Computed properties of Mo4CrMn3 (P4/mmm)

This crystal was derived from V4CrMn3 (P4/mmm) by replacing V by Mo.

The geometry is from r2SCAN (VASP, 500 eV cutoff) under symmetry constraints. Single-point runs followed with AM05 (VASP). Values from the machine-learned potential PET-OMat-S follow a separate relaxation.

Computing times, on virtual CPUs of a shared AMD EPYC server
Method | k-points | One run
r2SCAN (VASP) | 14×14×4 | not given
r2SCAN (GPAW) | 14×14×4 | 19 min on 8 CPUs
AM05 (VASP) | 14×14×4 | not given
PET-OMat-S | n/a | under 1 s on 1 CPU
One run is the wall time to compute the 8-atom cell from scratch, at fixed geometry with those k-points, plus any analysis of its bands, orbitals and charges, which differs between methods.

r2SCAN tends to overstate a metal's moments. The formation energy's elemental references include antiferromagnetic fcc Mn. The density of states is a broadened average over interpolated bands, and can be 20% or more from the value at the Fermi level itself. The spins were started parallel, and another order may lie lower.

Formation energy (eV/atom): PET-OMat-S gives 0.097
Spin moment per atom (μB): AM05 gives 0.44
Volume per atom (Å³): PET-OMat-S gives 13.44
Bulk modulus (GPa): PET-OMat-S gives 205
Density of states at E_F (states/eV per atom): AM05 gives 1.30

At 0 K, PET-OMat-S finds no imaginary vibration in a supercell of 32 atoms. In r2SCAN it is unstable against its elements.

{"space_group": "P4/mmm (No. 123)", "abc_angstrom": [3.031, 3.031, 12.281], "angles": [90, 90, 90], "sites": [["Mo", "2g", 0, 0, 0.12], ["Mo", "2g", 0, 0, 0.3735], ["Cr", "1c", 0.5, 0.5, 0], ["Mn", "1d", 0.5, 0.5, 0.5], ["Mn", "2h", 0.5, 0.5, 0.2476]]}